Relaxed structures: NbWS2Se2

One point defect at a time was put into NbWS2Se2: Se vacancy (site 4 of 4); Nb vacancy (next to 6 Se); W interstitial. The perfect cell has 48 atoms. Its lattice was held, and the atoms relaxed.

NbWS2Se2 (P3m1), relaxed in r2SCAN+rVV10 (our DFT code):
{"group": "P3m1", "cell": {"a": 3.31, "c": 25.424}, "sites": [["Nb", "1a", 0, 0, 0.1259], ["Nb", "1c", "2/3", "1/3", 0.877], ["S", "1a", 0, 0, 0.3162], ["S", "1a", 0, 0, 0.4356], ["S", "1a", 0, 0, 0.9374], ["S", "1c", "2/3", "1/3", 0.6851], ["Se", "1a", 0, 0, 0.8087], ["Se", "1c", "2/3", "1/3", 0.0584], ["Se", "1c", "2/3", "1/3", 0.1935], ["Se", "1c", "2/3", "1/3", 0.5602], ["W", "1a", 0, 0, 0.626], ["W", "1c", "2/3", "1/3", 0.376]]}

NbWS2Se2 (P3m1), relaxed in rVV10 (our DFT code):
{"group": "P3m1", "cell": {"a": 3.353, "c": 25.495}, "sites": [["Nb", "1b", "1/3", "2/3", 0.877], ["Nb", "1c", "2/3", "1/3", 0.126], ["S", "1b", "1/3", "2/3", 0.6858], ["S", "1c", "2/3", "1/3", 0.3158], ["S", "1c", "2/3", "1/3", 0.4366], ["S", "1c", "2/3", "1/3", 0.9379], ["Se", "1b", "1/3", "2/3", 0.0574], ["Se", "1b", "1/3", "2/3", 0.1947], ["Se", "1b", "1/3", "2/3", 0.5591], ["Se", "1c", "2/3", "1/3", 0.8075], ["W", "1b", "1/3", "2/3", 0.3762], ["W", "1c", "2/3", "1/3", 0.6261]]}

NbWS2Se2 (P3m1), relaxed in optB88-vdW (CP2K):
{"group": "P3m1", "cell": {"a": 3.333, "c": 25.584}, "sites": [["Nb", "1a", 0, 0, 0.8742], ["Nb", "1c", "2/3", "1/3", 0.1227], ["S", "1a", 0, 0, 0.0625], ["S", "1a", 0, 0, 0.5643], ["S", "1a", 0, 0, 0.6839], ["S", "1c", "2/3", "1/3", 0.3145], ["Se", "1a", 0, 0, 0.1917], ["Se", "1c", "2/3", "1/3", 0.4401], ["Se", "1c", "2/3", "1/3", 0.8061], ["Se", "1c", "2/3", "1/3", 0.9423], ["W", "1a", 0, 0, 0.3736], ["W", "1c", "2/3", "1/3", 0.6241]]}

A neutral Se vacancy (site 4 of 4) in NbWS2Se2 (P3m1), 48-atom cell, relaxed in r2SCAN+rVV10 (our DFT code):
{"group": "P3m1", "cell": {"a": 6.62, "c": 25.424}, "sites": [["Nb", "1a", 0, 0, 0.1235], ["Nb", "1c", "2/3", "1/3", 0.8736], ["Nb", "3d", 0.0102, 0.5051, 0.1228], ["Nb", "3d", 0.1826, 0.3652, 0.8732], ["S", "1a", 0, 0, 0.3147], ["S", "1c", "2/3", "1/3", 0.064], ["S", "1c", "2/3", "1/3", 0.5642], ["S", "1c", "2/3", "1/3", 0.6835], ["S", "3d", 0.1649, 0.3298, 0.0622], ["S", "3d", 0.1663, 0.3326, 0.6836], ["S", "3d", 0.1668, 0.3336, 0.5641], ["S", "3d", 0.5001, 0.0001, 0.3147], ["Se", "1a", 0, 0, 0.4396], ["Se", "1a", 0, 0, 0.8177], ["Se", "1c", "2/3", "1/3", 0.1893], ["Se", "3d", 0, 0.5, 0.4396], ["Se", "3d", 0.1665, 0.3331, 0.1919], ["Se", "3d", 0.5001, 0.0002, 0.8039], ["Se", "3d", 0.5011, 0.0022, 0.943], ["W", "1a", 0, 0, 0.6237], ["W", "1c", "2/3", "1/3", 0.3738], ["W", "3d", 0, 0.5, 0.6239], ["W", "3d", 0.1667, 0.3334, 0.3738]]}

A neutral Se vacancy (site 4 of 4) in NbWS2Se2 (P3m1), 48-atom cell, relaxed in rVV10 (our DFT code):
{"group": "P3m1", "cell": {"a": 6.706, "c": 25.495}, "sites": [["Nb", "1a", 0, 0, 0.1228], ["Nb", "1c", "2/3", "1/3", 0.8735], ["Nb", "3d", 0.0011, 0.5005, 0.1229], ["Nb", "3d", 0.1828, 0.3656, 0.8734], ["S", "1a", 0, 0, 0.314], ["S", "1c", "2/3", "1/3", 0.062], ["S", "1c", "2/3", "1/3", 0.5632], ["S", "1c", "2/3", "1/3", 0.6839], ["S", "3d", 0.1663, 0.3326, 0.684], ["S", "3d", 0.1666, 0.3332, 0.0619], ["S", "3d", 0.1668, 0.3336, 0.5632], ["S", "3d", 0.5, 0, 0.314], ["Se", "1a", 0, 0, 0.4407], ["Se", "1a", 0, 0, 0.8174], ["Se", "1c", "2/3", "1/3", 0.1921], ["Se", "3d", 0, 0.5, 0.4407], ["Se", "3d", 0.1666, 0.3332, 0.1923], ["Se", "3d", 0.5001, 0.0003, 0.8028], ["Se", "3d", 0.5012, 0.0023, 0.9442], ["W", "1a", 0, 0, 0.6235], ["W", "1c", "2/3", "1/3", 0.3738], ["W", "3d", 0, 0.5, 0.6237], ["W", "3d", 0.1667, 0.3333, 0.3738]]}

A neutral Se vacancy (site 4 of 4) in NbWS2Se2 (P3m1), 48-atom cell, relaxed in optB88-vdW (CP2K):
{"group": "P3m1", "cell": {"a": 6.666, "c": 25.584}, "sites": [["Nb", "1a", 0, 0, 0.1227], ["Nb", "1c", "2/3", "1/3", 0.8738], ["Nb", "3d", 0.0037, 0.5018, 0.1227], ["Nb", "3d", 0.1822, 0.3643, 0.8735], ["S", "1a", 0, 0, 0.3144], ["S", "1c", "2/3", "1/3", 0.0629], ["S", "1c", "2/3", "1/3", 0.564], ["S", "1c", "2/3", "1/3", 0.6835], ["S", "3d", 0.1662, 0.3323, 0.0621], ["S", "3d", 0.1663, 0.3327, 0.6836], ["S", "3d", 0.1668, 0.3335, 0.564], ["S", "3d", 0.5, 0.0001, 0.3144], ["Se", "1a", 0, 0, 0.44], ["Se", "1a", 0, 0, 0.8168], ["Se", "1c", "2/3", "1/3", 0.1909], ["Se", "3d", 0, 0.5, 0.44], ["Se", "3d", 0.1666, 0.3332, 0.1918], ["Se", "3d", 0.5003, 0.0006, 0.8036], ["Se", "3d", 0.5011, 0.0023, 0.9438], ["W", "1a", 0, 0, 0.6237], ["W", "1c", "2/3", "1/3", 0.3735], ["W", "3d", 0.0001, 0.5, 0.6238], ["W", "3d", 0.1667, 0.3334, 0.3735]]}

A neutral Nb vacancy (next to 6 Se) in NbWS2Se2 (P3m1), 48-atom cell, relaxed in r2SCAN+rVV10 (our DFT code):
{"group": "P3m1", "cell": {"a": 6.62, "c": 25.424}, "sites": [["Nb", "1b", "1/3", "2/3", 0.1239], ["Nb", "3d", 0.344, 0.172, 0.1229], ["Nb", "3d", 0.5062, 0.0125, 0.8744], ["S", "1a", 0, 0, 0.0647], ["S", "1a", 0, 0, 0.5639], ["S", "1a", 0, 0, 0.6832], ["S", "1b", "1/3", "2/3", 0.3149], ["S", "3d", 0.0004, 0.5002, 0.6832], ["S", "3d", 0.0042, 0.5021, 0.0625], ["S", "3d", 0.3332, 0.1666, 0.3149], ["S", "3d", 0.5001, 0.0001, 0.5638], ["Se", "1a", 0, 0, 0.1896], ["Se", "1b", "1/3", "2/3", 0.4397], ["Se", "1b", "1/3", "2/3", 0.8089], ["Se", "1b", "1/3", "2/3", 0.9397], ["Se", "3d", 0.0001, 0.5001, 0.1923], ["Se", "3d", 0.3333, 0.1667, 0.4397], ["Se", "3d", 0.3351, 0.1676, 0.8066], ["Se", "3d", 0.3359, 0.1679, 0.9422], ["W", "1a", 0, 0, 0.3739], ["W", "1b", "1/3", "2/3", 0.6234], ["W", "3d", 0.3334, 0.1667, 0.6236], ["W", "3d", 0.5, 0.0001, 0.3739]]}

A neutral Nb vacancy (next to 6 Se) in NbWS2Se2 (P3m1), 48-atom cell, relaxed in rVV10 (our DFT code):
{"group": "P3m1", "cell": {"a": 6.706, "c": 25.495}, "sites": [["Nb", "1c", "2/3", "1/3", 0.1234], ["Nb", "3d", 0.1656, 0.3313, 0.1231], ["Nb", "3d", 0.3217, 0.1609, 0.8742], ["S", "1b", "1/3", "2/3", 0.0628], ["S", "1b", "1/3", "2/3", 0.563], ["S", "1b", "1/3", "2/3", 0.6838], ["S", "1c", "2/3", "1/3", 0.3142], ["S", "3d", 0.1667, 0.3333, 0.3142], ["S", "3d", 0.3332, 0.1666, 0.563], ["S", "3d", 0.3337, 0.1669, 0.6838], ["S", "3d", 0.3342, 0.1671, 0.0623], ["Se", "1b", "1/3", "2/3", 0.1924], ["Se", "1c", "2/3", "1/3", 0.4409], ["Se", "1c", "2/3", "1/3", 0.8077], ["Se", "1c", "2/3", "1/3", 0.9406], ["Se", "3d", 0.1662, 0.3324, 0.9429], ["Se", "3d", 0.1664, 0.3329, 0.8056], ["Se", "3d", 0.1667, 0.3334, 0.4409], ["Se", "3d", 0.3332, 0.1666, 0.1929], ["W", "1b", "1/3", "2/3", 0.3739], ["W", "1c", "2/3", "1/3", 0.6232], ["W", "3d", 0.1666, 0.3332, 0.6234], ["W", "3d", 0.3333, 0.1667, 0.3739]]}

A neutral Nb vacancy (next to 6 Se) in NbWS2Se2 (P3m1), 48-atom cell, relaxed in optB88-vdW (CP2K):
{"group": "P3m1", "cell": {"a": 6.666, "c": 25.584}, "sites": [["Nb", "1b", "1/3", "2/3", 0.1231], ["Nb", "3d", 0.3378, 0.1689, 0.1227], ["Nb", "3d", 0.5054, 0.0108, 0.8747], ["S", "1a", 0, 0, 0.0635], ["S", "1a", 0, 0, 0.5638], ["S", "1a", 0, 0, 0.6834], ["S", "1b", "1/3", "2/3", 0.3146], ["S", "3d", 0.0003, 0.5002, 0.6834], ["S", "3d", 0.0016, 0.5008, 0.0623], ["S", "3d", 0.3333, 0.1666, 0.3145], ["S", "3d", 0.5001, 0.0001, 0.5637], ["Se", "1a", 0, 0, 0.191], ["Se", "1b", "1/3", "2/3", 0.4401], ["Se", "1b", "1/3", "2/3", 0.8084], ["Se", "1b", "1/3", "2/3", 0.9408], ["Se", "3d", 0, 0.5, 0.1922], ["Se", "3d", 0.3333, 0.1667, 0.4401], ["Se", "3d", 0.3339, 0.167, 0.9427], ["Se", "3d", 0.334, 0.167, 0.8064], ["W", "1a", 0, 0, 0.3736], ["W", "1b", "1/3", "2/3", 0.6235], ["W", "3d", 0.3334, 0.1667, 0.6236], ["W", "3d", 0.5, 0, 0.3736]]}

A neutral W interstitial in NbWS2Se2 (P3m1), 48-atom cell, relaxed in r2SCAN+rVV10 (our DFT code):
49
Lattice="6.6202 0 0 -3.3101 5.7333 0 0 0 25.4245" pbc="T T T"
S 1.819 1.05 1.541
S 5.135 1.052 1.545
S 0.166 3.918 1.534
S 3.478 3.921 1.545
Nb 0.183 2.023 3.07
Nb 3.485 2.012 3.068
Nb -1.466 4.881 3.07
Nb 1.825 4.876 3.07
Se 1.839 1.062 4.803
Se 5.15 1.062 4.798
Se 0.184 3.928 4.809
Se 3.495 3.929 4.798
S 0.376 2.131 7.78
S 3.677 2.123 7.775
S -1.276 4.993 7.78
S 2.025 4.991 7.773
W 2.028 1.171 9.281
W 5.338 1.175 9.269
W 0.377 4.04 9.291
W 3.686 4.036 9.269
Se 0.369 2.114 10.945
Se -1.294 4.996 10.945
Se 2.057 5.01 10.932
Se 3.69 2.131 10.957
S 0.525 4.125 13.515
W -1.183 3.139 14.434
S 4.595 0.897 14.532
S 3.074 3.531 14.532
S 1.245 0.719 14.674
W 1.065 4.437 15.957
W 2.9 1.674 16.104
W -0.366 1.559 16.27
W -2.142 4.637 16.27
S 4.502 0.578 17.589
S 2.751 3.61 17.589
S -0.43 3.574 17.651
S 1.385 0.799 17.787
Se -0.123 1.841 20.622
Se 3.193 1.843 20.607
Se -1.777 4.706 20.622
Se 1.535 4.708 20.621
Nb 1.546 0.893 22.329
Nb 4.842 0.889 22.334
Nb 3.191 3.749 22.334
Nb -0.114 3.756 22.333
Se -0.106 1.848 24.036
Se 3.203 1.849 24.045
Se -1.763 4.718 24.036
Se 1.549 4.716 24.041

A neutral W interstitial in NbWS2Se2 (P3m1), 48-atom cell, relaxed in rVV10 (our DFT code):
49
Lattice="6.7055 0 0 -3.3528 5.8072 0 0 0 25.495" pbc="T T T"
S 1.861 1.074 1.535
S 5.214 1.074 1.535
S 0.185 3.978 1.533
S 3.537 3.979 1.535
Nb 0.2 2.053 3.077
Nb 3.552 2.051 3.078
Nb -1.475 4.954 3.077
Nb 1.874 4.954 3.078
Se 1.881 1.086 4.842
Se 5.235 1.087 4.842
Se 0.205 3.99 4.843
Se 3.559 3.99 4.842
S 0.392 2.165 7.788
S 3.736 2.157 7.784
S -1.282 5.064 7.788
S 2.062 5.062 7.783
W 2.066 1.193 9.307
W 5.418 1.196 9.298
W 0.392 4.098 9.32
W 3.745 4.094 9.298
Se 0.386 2.144 11.006
Se 3.749 2.164 11.022
Se -1.303 5.069 11.006
Se 2.097 5.082 10.993
S 0.527 4.176 13.53
W -1.206 3.175 14.442
S 4.644 0.903 14.536
S 3.104 3.57 14.536
S 1.247 0.72 14.688
W 1.058 4.482 16.003
W 2.928 1.691 16.134
W -0.388 1.569 16.308
W -2.188 4.687 16.308
S 4.543 0.58 17.647
S 2.774 3.645 17.647
S -0.46 3.606 17.715
S 1.39 0.803 17.839
Se 3.219 1.859 20.641
Se -0.14 1.856 20.653
Se -1.815 4.758 20.653
Se 1.54 4.76 20.651
Nb 1.549 0.894 22.391
Nb 4.894 0.891 22.396
Nb -0.131 3.796 22.396
Nb 3.219 3.792 22.396
Se -0.119 1.865 24.129
Se 3.232 1.866 24.134
Se -1.797 4.771 24.129
Se 1.556 4.77 24.133

A neutral W interstitial in NbWS2Se2 (P3m1), 48-atom cell, relaxed in optB88-vdW (CP2K):
49
Lattice="6.6664 0 0 -3.3332 5.7732 0 0 0 25.5842" pbc="T T T"
S 1.822 1.052 1.547
S 0.158 3.94 1.538
S 5.164 1.054 1.554
S 3.495 3.945 1.554
Nb 0.178 2.035 3.083
Nb 3.499 2.02 3.08
Nb -1.482 4.91 3.083
Nb 1.825 4.902 3.082
Se 1.842 1.064 4.842
Se 5.177 1.064 4.834
Se 3.51 3.951 4.834
Se 0.176 3.951 4.851
S 0.382 2.148 7.825
S 3.708 2.141 7.821
S -1.282 5.03 7.825
S 2.044 5.029 7.82
W 2.047 1.182 9.332
W 5.379 1.186 9.324
W 0.383 4.07 9.344
W 3.716 4.065 9.324
Se 0.378 2.13 11.026
Se 3.718 2.147 11.041
Se -1.299 5.035 11.026
Se 2.076 5.047 11.014
S 0.525 4.152 13.597
W -1.191 3.161 14.525
S 4.624 0.901 14.615
S 3.093 3.554 14.615
S 1.254 0.724 14.754
W 1.079 4.472 16.061
W 2.92 1.686 16.199
W -0.371 1.566 16.365
W -2.163 4.669 16.365
S 4.532 0.59 17.699
S 2.777 3.63 17.699
S -0.439 3.595 17.756
S 1.39 0.802 17.89
Se -0.118 1.858 20.743
Se 3.221 1.86 20.729
Se -1.783 4.742 20.743
Se 1.551 4.745 20.74
Nb 1.562 0.902 22.474
Nb 4.884 0.898 22.478
Nb -0.109 3.786 22.478
Nb 3.22 3.78 22.478
Se -0.101 1.864 24.204
Se 3.231 1.865 24.211
Se -1.769 4.753 24.204
Se 1.565 4.752 24.208
